Orthorhombic SrMgLa2 from first principles

This crystal was derived from CaMgLa2 (Pmm2) by replacing Ca by Sr.

We optimised the atoms and lattice with plane-wave r2SCAN in our DFT code, keeping the symmetry. For comparison we relaxed it with the hybrid HSE06 (our DFT code).

Computing times, on virtual CPUs of a shared AMD EPYC server
Method | k-points | One run
r2SCAN (our DFT code) | 10×8×5 | 99 s on 1 CPU
r2SCAN (VASP) | 10×8×5 | not given
MS0 (VASP) | 10×8×5 | not given
r2SCAN+SOC (our DFT code) | 10×8×5 | 2.8 min on 1 CPU
HSE06 (our DFT code) | 8×7×4 | 2.5 min on 2 CPUs
HSEsol (our DFT code) | 8×7×4 | 2.1 min on 2 CPUs
One run is the wall time to compute the 4-atom cell from scratch, at fixed geometry with those k-points, plus any analysis of its bands, orbitals and charges, which differs between methods.

The plasma energy is the unscreened one, from the bands' slopes on the Fermi surface, which was sampled on a fine grid of its own, and not on the k-mesh. It is not the plasmon's energy, which is shifted by transitions between bands. Among metals that have been measured, Drude fits to optical data mostly come within 10% of such values for simple and noble metals. They are up to about 40% lower for transition metals and their compounds, and lower still for strongly correlated ones. The mean over directions is a root mean square. The product ρλ of resistivity and mean free path follows from the Fermi surface alone, which was sampled on a fine grid of its own, and not on the k-mesh. It assumes one mean free path λ for all electrons, and gives neither ρ nor λ by itself. The smaller it is, the less resistivity a thin film's or wire's surfaces add. As a guide to real films it is rough: among metals that have been measured, fits to resistivity against thickness match it for some, and are larger for most, at times tenfold. The mean over directions is a harmonic one. HSE06 tends to make a metal's bands too wide and its moments too large, so a GGA is often nearer to measurement.

Property | Method and value
Formation energy (eV/atom) | r2SCAN gives 0.036, HSE06 gives 0.048
Volume per atom (Å³) | r2SCAN gives 37.09, HSE06 gives 38.08
Drude plasma energy (mean over directions), in eV | r2SCAN gives 3.18
Resistivity times mean free path, ρλ (mean over directions), in 10⁻¹⁶ Ω m² | r2SCAN gives 18.0

It has no band gap in r2SCAN. It has none in HSE06 or HSEsol either. LDA in the program VASP disagrees on the volume per atom, giving 33.01 Å³.

At 0 K, PBEsol in our DFT code finds an imaginary vibration in a supercell of 96 atoms, which may only come from too few k-points, though HSE06 finds no imaginary vibration at the zone centre. In r2SCAN it is unstable against its elements.

The crystal is orthorhombic (Pmm2). Its primitive cell in POSCAR format:
SrMgLa2
1.0
3.8339 0 0
0 4.8532 0
0 0 7.9734
Mg Sr La
1 1 2
Direct
0.5 0.5 0.258
0 0 0.0035
0 0 0.4868
0.5 0.5 0.6809